Relaxed structures: Ba3MgGe2

Films of Ba3MgGe2 with (010) faces were cut to different thicknesses. Each has the bulk's composition, and bare surfaces. Indices refer to the conventional cell of the ordered crystal (Ibam). The in-plane lattice was held at the bulk's, and all atoms relaxed.

Ba3MgGe2 (Ibam), relaxed in HSE06:
{"group": "Ibam", "cell": {"a": 7.868, "b": 15.366, "c": 7.046}, "sites": [["Ba", "4a", 0, 0, 0.25], ["Ba", "8j", 0.1829, 0.3193, 0.5], ["Ge", "8j", 0.2096, 0.3926, 0], ["Mg", "4b", 0, 0.5, 0.25]]}

The (010) surface of Ba3MgGe2 (Ibam), 7.7 Å film, relaxed in HSE06:
12
Lattice="7.0458 0 0 0 7.8677 0 0 0 18.5317" pbc="T T F"
Ba 0 1.43 6.594
Ba 3.523 6.438 6.594
Ge 3.523 1.626 7.634
Ge 0 6.242 7.634
Mg 1.761 0 9.266
Mg 5.284 0 9.266
Ba 1.761 3.934 9.266
Ba 5.284 3.934 9.266
Ge 0 1.626 10.898
Ge 3.523 6.242 10.898
Ba 3.523 1.43 11.938
Ba 0 6.438 11.938

The (010) surface of Ba3MgGe2 (Ibam), 7.7 Å film, relaxed in PBEsol:
12
Lattice="6.88 0 0 0 7.6452 0 0 0 18.5317" pbc="T T F"
Ba 0 1.463 6.6
Ba 3.44 6.182 6.6
Ge 3.44 1.59 7.595
Ge 0 6.055 7.595
Mg 1.72 0 9.266
Mg 5.16 0 9.266
Ba 1.72 3.823 9.266
Ba 5.16 3.823 9.266
Ge 0 1.59 10.937
Ge 3.44 6.055 10.937
Ba 3.44 1.463 11.932
Ba 0 6.182 11.932

The (010) surface of Ba3MgGe2 (Ibam), 15.3 Å film, relaxed in HSE06:
24
Lattice="7.0458 0 0 0 7.8677 0 0 0 26.1917" pbc="T T F"
Ba 0 1.425 6.601
Ba 3.523 6.443 6.601
Ge 3.523 1.62 7.626
Ge 0 6.248 7.626
Mg 1.761 0 9.27
Mg 5.284 0 9.27
Ba 1.761 3.934 9.268
Ba 5.284 3.934 9.268
Ge 0 1.657 10.898
Ge 3.523 6.211 10.898
Ba 3.523 1.441 12.044
Ba 0 6.427 12.044
Ba 0 2.493 14.148
Ba 3.523 5.375 14.148
Ge 3.523 2.277 15.294
Ge 0 5.591 15.294
Ba 1.761 0 16.923
Ba 5.284 0 16.923
Mg 1.761 3.934 16.921
Mg 5.284 3.934 16.921
Ge 0 2.314 18.566
Ge 3.523 5.554 18.566
Ba 3.523 2.509 19.591
Ba 0 5.359 19.591

The (010) surface of Ba3MgGe2 (Ibam), 15.3 Å film, relaxed in PBEsol:
24
Lattice="6.88 0 0 0 7.6452 0 0 0 26.1917" pbc="T T F"
Ba 0 1.461 6.622
Ba 3.44 6.184 6.622
Ge 3.44 1.591 7.599
Ge 0 6.054 7.599
Mg 1.72 0 9.278
Mg 5.16 0 9.278
Ba 1.72 3.823 9.291
Ba 5.16 3.823 9.291
Ge 0 1.606 10.94
Ge 3.44 6.039 10.94
Ba 3.44 1.466 12.044
Ba 0 6.179 12.044
Ba 0 2.356 14.147
Ba 3.44 5.289 14.147
Ge 3.44 2.217 15.252
Ge 0 5.429 15.252
Ba 1.72 0 16.901
Ba 5.16 0 16.901
Mg 1.72 3.823 16.914
Mg 5.16 3.823 16.914
Ge 0 2.232 18.593
Ge 3.44 5.413 18.593
Ba 3.44 2.362 19.57
Ba 0 5.284 19.57

The (010) surface of Ba3MgGe2 (Ibam), 15.3 Å film, relaxed in r2SCAN:
24
Lattice="7.0038 0 0 0 7.8378 0 0 0 26.1917" pbc="T T F"
Ba 0 1.449 6.588
Ba 3.502 6.389 6.588
Ge 3.502 1.604 7.62
Ge 0 6.234 7.62
Mg 1.751 0 9.263
Mg 5.253 0 9.263
Ba 1.751 3.919 9.265
Ba 5.253 3.919 9.265
Ge 0 1.635 10.899
Ge 3.502 6.203 10.899
Ba 3.502 1.468 12.04
Ba 0 6.369 12.04
Ba 0 2.451 14.152
Ba 3.502 5.387 14.152
Ge 3.502 2.284 15.293
Ge 0 5.554 15.293
Ba 1.751 0 16.926
Ba 5.253 0 16.926
Mg 1.751 3.919 16.928
Mg 5.253 3.919 16.928
Ge 0 2.315 18.572
Ge 3.502 5.523 18.572
Ba 3.502 2.47 19.604
Ba 0 5.368 19.604

The (010) surface of Ba3MgGe2 (Ibam), 23.0 Å film, relaxed in HSE06:
36
Lattice="7.0458 0 0 0 7.8677 0 0 0 33.8517" pbc="T T F"
Ba 0 1.424 6.588
Ba 3.523 6.443 6.588
Ge 3.523 1.62 7.614
Ge 0 6.248 7.614
Mg 1.761 0 9.259
Mg 5.284 0 9.259
Ba 1.761 3.934 9.256
Ba 5.284 3.934 9.256
Ge 0 1.658 10.889
Ge 3.523 6.21 10.889
Ba 3.523 1.443 12.027
Ba 0 6.424 12.027
Ba 0 2.498 14.143
Ba 3.523 5.369 14.143
Ge 3.523 2.284 15.278
Ge 0 5.584 15.278
Ba 1.761 0 16.926
Ba 5.284 0 16.926
Mg 1.761 3.934 16.926
Mg 5.284 3.934 16.926
Ge 0 2.284 18.573
Ge 3.523 5.584 18.573
Ba 3.523 2.498 19.708
Ba 0 5.369 19.708
Ba 0 1.443 21.825
Ba 3.523 6.424 21.825
Ge 3.523 1.658 22.962
Ge 0 6.21 22.962
Mg 1.761 0 24.593
Mg 5.284 0 24.593
Ba 1.761 3.934 24.595
Ba 5.284 3.934 24.595
Ge 0 1.62 26.237
Ge 3.523 6.248 26.237
Ba 3.523 1.424 27.263
Ba 0 6.443 27.263

The (010) surface of Ba3MgGe2 (Ibam), 23.0 Å film, relaxed in PBEsol:
36
Lattice="6.88 0 0 0 7.6452 0 0 0 33.8517" pbc="T T F"
Ba 0 1.461 6.626
Ba 3.44 6.184 6.626
Ge 3.44 1.59 7.604
Ge 0 6.055 7.604
Mg 1.72 0 9.283
Mg 5.16 0 9.283
Ba 1.72 3.823 9.295
Ba 5.16 3.823 9.295
Ge 0 1.607 10.946
Ge 3.44 6.038 10.946
Ba 3.44 1.469 12.043
Ba 0 6.176 12.043
Ba 0 2.358 14.157
Ba 3.44 5.288 14.157
Ge 3.44 2.217 15.251
Ge 0 5.429 15.251
Ba 1.72 0 16.926
Ba 5.16 0 16.926
Mg 1.72 3.823 16.926
Mg 5.16 3.823 16.926
Ge 0 2.217 18.601
Ge 3.44 5.429 18.601
Ba 3.44 2.358 19.695
Ba 0 5.288 19.695
Ba 0 1.469 21.809
Ba 3.44 6.176 21.809
Ge 3.44 1.607 22.906
Ge 0 6.038 22.906
Mg 1.72 0 24.569
Mg 5.16 0 24.569
Ba 1.72 3.823 24.557
Ba 5.16 3.823 24.557
Ge 0 1.59 26.248
Ge 3.44 6.055 26.248
Ba 3.44 1.461 27.226
Ba 0 6.184 27.226

The (010) surface of Ba3MgGe2 (Ibam), 23.0 Å film, relaxed in r2SCAN:
36
Lattice="7.0038 0 0 0 7.8378 0 0 0 33.8517" pbc="T T F"
Ba 0 1.449 6.574
Ba 3.502 6.389 6.574
Ge 3.502 1.604 7.605
Ge 0 6.234 7.605
Mg 1.751 0 9.248
Mg 5.253 0 9.248
Ba 1.751 3.919 9.249
Ba 5.253 3.919 9.249
Ge 0 1.636 10.886
Ge 3.502 6.202 10.886
Ba 3.502 1.47 12.02
Ba 0 6.368 12.02
Ba 0 2.456 14.142
Ba 3.502 5.381 14.142
Ge 3.502 2.288 15.274
Ge 0 5.55 15.274
Ba 1.751 0 16.926
Ba 5.253 0 16.926
Mg 1.751 3.919 16.926
Mg 5.253 3.919 16.926
Ge 0 2.288 18.578
Ge 3.502 5.55 18.578
Ba 3.502 2.456 19.71
Ba 0 5.381 19.71
Ba 0 1.47 21.832
Ba 3.502 6.368 21.832
Ge 3.502 1.636 22.966
Ge 0 6.202 22.966
Mg 1.751 0 24.603
Mg 5.253 0 24.603
Ba 1.751 3.919 24.602
Ba 5.253 3.919 24.602
Ge 0 1.604 26.247
Ge 3.502 6.234 26.247
Ba 3.502 1.449 27.278
Ba 0 6.389 27.278
